Crystal record: PbMg3S2Se2 (Cmmm)

This crystal was modelled from CdZn3S2Se2 (Cmm2; itself made from CdZn3S4 by substitution) by replacing Zn by Mg, then replacing Cd by Pb.

Method
Structure relaxed by PBEsol in the program VASP. Also run on that structure: the hybrid HSE06@PBE (GPAW). Relaxed separately: the machine-learned potential PET-OMat-S.

Computing times, on virtual CPUs of a shared server
Method | k-points | One run
PBEsol (VASP) | 4×4×4 | not given
r2SCAN+D3(BJ) (VASP) | 4×4×4 | not given
HSE06@PBE (GPAW) | 2×2×2 | 38 s on 2 CPUs
PET-OMat-S | n/a | under 1 s on 1 CPU
One run is the wall time to compute the 8-atom cell from scratch, at fixed geometry with those k-points, plus any analysis of its bands, orbitals and charges, which differs between methods.

The cell's proportions changed by 96% as it relaxed. A machine-learned potential finds that this structure, once disturbed, distorts and gains at least 7 meV per atom. The HSE06@PBE k-mesh misses a band edge, which was reached by a step of 0.21 eV along the PBEsol bands. Spin-orbit coupling is left out of the properties listed below, though the crystal holds Pb. The formation energy's elemental references include the S8 molecule.

Structure
The crystal is orthorhombic (Cmmm). Its primitive cell in fractional coordinates:
a, b, c = 6.737, 6.737, 3.93 Å; α, β, γ = 90°, 90°, 108.45°
S 0.262 0.738 0.125
S 0.738 0.262 0.125
Mg 0.5 0 0.625
Mg 0 0.5 0.625
Mg 0.5 0.5 0.125
Se 0.7261 0.7261 0.625
Se 0.2739 0.2739 0.625
Pb 0 0 0.125

Properties
Property | Method and value
Band gap (eV) | PBEsol gives 1.14, HSE06@PBE gives 1.88
Formation energy (eV/atom) | PBEsol gives −1.073, PET-OMat-S gives −1.041
Volume per atom (Å³) | PBEsol gives 21.15, PET-OMat-S gives 21.94
Mean static permittivity | PBEsol gives 61.5

In PBEsol the gap is indirect; the valence edge is mainly Se p and Pb s; the conduction edge is mainly Mg s and S s. Local-orbital optB88-vdW in the program CP2K has no result, as it failed a test of convergence.

Stability
At 0 K, PBEsol finds no imaginary vibration at the zone centre, though PET-OMat-S finds it unstable, with imaginary vibration at the zone centre (down to 53i cm⁻¹).